Relaxed structures: TaSiCSn

In TaSiCSn at 10 GPa, every Si atom was replaced by Ti, V or Pb. Each began in the structure of TaSiCSn, and the atoms and the lattice relaxed at 10 GPa within its symmetry.

TaTiCSn (Pmm2), at 10 GPa, relaxed in PBE (VASP):
{"group": "Pmm2", "cell": {"a": 2.961, "b": 3.047, "c": 7.545}, "sites": [["C", "1b", 0, 0.5, 0.2631], ["Sn", "1a", 0, 0, 0.0649], ["Ta", "1c", 0.5, 0, 0.742], ["Ti", "1d", 0.5, 0.5, 0.43]]}

TaVCSn (Pmm2), at 10 GPa, relaxed in PBE (VASP):
{"group": "Pmm2", "cell": {"a": 2.926, "b": 3.002, "c": 7.4}, "sites": [["C", "1b", 0, 0.5, 0.2747], ["Sn", "1a", 0, 0, 0.0607], ["Ta", "1c", 0.5, 0, 0.7311], ["V", "1d", 0.5, 0.5, 0.4335]]}

TaPbCSn (Pmm2), at 10 GPa, relaxed in PBE (VASP):
{"group": "Pmm2", "cell": {"a": 3.082, "b": 3.147, "c": 7.842}, "sites": [["C", "1b", 0, 0.5, 0.2395], ["Pb", "1d", 0.5, 0.5, 0.4447], ["Sn", "1a", 0, 0, 0.0603], ["Ta", "1c", 0.5, 0, 0.7555]]}
